Relaxed structures: GdTlS2

The amount of P in GdTlS2 was varied, by putting it in place of one S atom in cells of 28, 16 and 8 atoms. In each cell the atoms and the lattice relaxed.

GdTlS2 (R-3m), spin-polarized, relaxed in AM05+U (VASP):
{"group": "R-3m", "cell": {"a": 4.034, "c": 22.214}, "sites": [["Gd", "3b", 0, 0, 0.5], ["S", "6c", 0, 0, 0.2339], ["Tl", "3a", 0, 0, 0]]}

GdTlS2 (R-3m), spin-polarized, relaxed in TM (VASP):
{"group": "R-3m", "cell": {"a": 4.008, "c": 22.434}, "sites": [["Gd", "3b", 0, 0, 0.5], ["S", "6c", 0, 0, 0.234], ["Tl", "3a", 0, 0, 0]]}

P substituting for S in GdTlS2 (R-3m), 7.14% P, spin-polarized, relaxed in PBEsol (our DFT code):
{"group": "R3", "cell": {"a": 10.621, "c": 21.861}, "sites": [["Gd", "3a", 0, 0, 0.7854], ["Gd", "9b", 0.0483, 0.2396, 0.453], ["Gd", "9b", 0.1423, 0.714, 0.7857], ["P", "3a", 0, 0, 0.5254], ["S", "3a", 0, 0, 0.0514], ["S", "9b", 0.047, 0.2369, 0.1871], ["S", "9b", 0.0482, 0.2379, 0.7182], ["S", "9b", 0.1427, 0.7127, 0.5208], ["S", "9b", 0.1444, 0.7145, 0.0525], ["Tl", "3a", 0, 0, 0.2874], ["Tl", "9b", 0.0495, 0.2402, 0.9536], ["Tl", "9b", 0.1476, 0.7128, 0.2792]]}

P substituting for S in GdTlS2 (R-3m), 12.5% P, spin-polarized, relaxed in PBEsol (our DFT code):
{"group": "R3m", "cell": {"a": 8.034, "c": 21.73}, "sites": [["Gd", "3a", 0, 0, 0.4997], ["Gd", "9b", 0.0008, 0.5004, 0.5004], ["P", "3a", 0, 0, 0.2404], ["S", "3a", 0, 0, 0.7665], ["S", "9b", 0.0012, 0.5006, 0.7661], ["S", "9b", 0.0013, 0.5007, 0.2353], ["Tl", "3a", 0, 0, 0.0022], ["Tl", "9b", 0.0066, 0.5033, 0.9953]]}

P substituting for S in GdTlS2 (R-3m), 12.5% P, spin-polarized, relaxed in r2SCAN (our DFT code):
{"group": "R3m", "cell": {"a": 8.165, "c": 22.163}, "sites": [["Gd", "3a", 0, 0, 0.5008], ["Gd", "9b", 0.1676, 0.3351, 0.8327], ["P", "3a", 0, 0, 0.7603], ["S", "3a", 0, 0, 0.2318], ["S", "9b", 0.1679, 0.3358, 0.0988], ["S", "9b", 0.168, 0.336, 0.5658], ["Tl", "3a", 0, 0, 0.9965], ["Tl", "9b", 0.1702, 0.3404, 0.3395]]}

P substituting for S in GdTlS2 (R-3m), 25% P, spin-polarized, relaxed in PBEsol (our DFT code):
8
Lattice="2.0135 -3.4875 0 -2.0135 -3.4875 0 2.0135 1.1625 -14.1854" pbc="T T T"
S 2.014 -1.162 -12.17
Gd 2.014 -3.487 -10.732
S 0 -2.325 -9.225
Tl 2.014 -1.162 -7.116
S 2.014 -3.487 -4.887
Gd 0 -2.325 -3.456
P 0 -4.65 -1.81
Tl 2.014 -3.487 -0.253

P substituting for S in GdTlS2 (R-3m), 25% P, spin-polarized, relaxed in AM05+U (VASP):
8
Lattice="2.0262 -3.5094 0 -2.0262 -3.5094 0 2.0262 1.1698 -14.2692" pbc="T T T"
S 2.026 -1.17 -12.237
Gd 2.026 -3.509 -10.801
S 0 -2.34 -9.279
Tl 2.026 -1.17 -7.168
S 2.026 -3.509 -4.897
Gd 0 -2.34 -3.465
P 0 -4.679 -1.807
Tl 2.026 -3.509 -0.289

P substituting for S in GdTlS2 (R-3m), 25% P, spin-polarized, relaxed in r2SCAN (our DFT code):
8
Lattice="2.0446 -3.5413 0 -2.0446 -3.5413 0 2.0446 1.1804 -14.4242" pbc="T T T"
S 2.045 -1.18 -12.361
Gd 2.045 -3.541 -10.925
S 0 -2.361 -9.398
Tl 2.045 -1.18 -7.254
S 2.045 -3.541 -4.931
Gd 0 -2.361 -3.498
P 0 -4.722 -1.83
Tl 2.045 -3.541 -0.288

P substituting for S in GdTlS2 (R-3m), 25% P, spin-polarized, relaxed in TM (VASP):
8
Lattice="2.0153 -3.4906 0 -2.0153 -3.4906 0 2.0153 1.1635 -14.354" pbc="T T T"
S 2.015 -1.164 -12.348
Gd 2.015 -3.491 -10.876
S 0 -2.327 -9.357
Tl 2.015 -1.164 -7.185
S 2.015 -3.491 -4.933
Gd 0 -2.327 -3.467
P 0 -4.654 -1.813
Tl 2.015 -3.491 -0.26
